Relaxed structures: Au3In4Sn2

The In and Sn atoms of Au3In4Sn2 were arranged in different patterns on the sites that they share. All patterns used one cell of 9 atoms with 6 of these sites, and the atoms and the lattice relaxed.

Au3In4Sn2 (P3m1), relaxed in TPSS (VASP):
{"group": "P3m1", "cell": {"a": 4.689, "c": 11.585}, "sites": [["Au", "1a", 0, 0, 0.0005], ["Au", "1b", "1/3", "2/3", 0.6683], ["Au", "1c", "2/3", "1/3", 0.3312], ["In", "1a", 0, 0, 0.7543], ["In", "1b", "1/3", "2/3", 0.4177], ["In", "1b", "1/3", "2/3", 0.916], ["In", "1c", "2/3", "1/3", 0.0802], ["Sn", "1a", 0, 0, 0.2479], ["Sn", "1c", "2/3", "1/3", 0.5838]]}

Au3In4Sn2 (P-3m1), P-3m1 order with 67% unlike pairs, relaxed in PBEsol (VASP):
{"group": "P-3m1", "cell": {"a": 4.658, "c": 11.418}, "sites": [["Au", "1b", 0, 0, 0.5], ["Au", "2d", "1/3", "2/3", 0.1689], ["In", "2d", "1/3", "2/3", 0.4197], ["In", "2d", "1/3", "2/3", 0.9194], ["Sn", "2c", 0, 0, 0.2508]]}

Au3In4Sn2 (P-3m1), P-3m1 order with 67% unlike pairs, relaxed in TPSS (VASP):
{"group": "P-3m1", "cell": {"a": 4.719, "c": 11.467}, "sites": [["Au", "1b", 0, 0, 0.5], ["Au", "2d", "1/3", "2/3", 0.1684], ["In", "2d", "1/3", "2/3", 0.4199], ["In", "2d", "1/3", "2/3", 0.9181], ["Sn", "2c", 0, 0, 0.2498]]}

Au3In4Sn2 (P-3m1), P-3m1 order with 33% unlike pairs, relaxed in r2SCAN (VASP):
{"group": "P-3m1", "cell": {"a": 4.653, "c": 11.617}, "sites": [["Au", "1a", 0, 0, 0], ["Au", "2d", "1/3", "2/3", 0.6634], ["In", "2c", 0, 0, 0.2543], ["In", "2d", "1/3", "2/3", 0.4185], ["Sn", "2d", "1/3", "2/3", 0.9107]]}

Au3In4Sn2 (P-3m1), P-3m1 order with 33% unlike pairs, relaxed in PBEsol (VASP):
{"group": "P-3m1", "cell": {"a": 4.632, "c": 11.505}, "sites": [["Au", "1a", 0, 0, 0], ["Au", "2d", "1/3", "2/3", 0.6639], ["In", "2c", 0, 0, 0.2547], ["In", "2d", "1/3", "2/3", 0.4181], ["Sn", "2d", "1/3", "2/3", 0.9116]]}
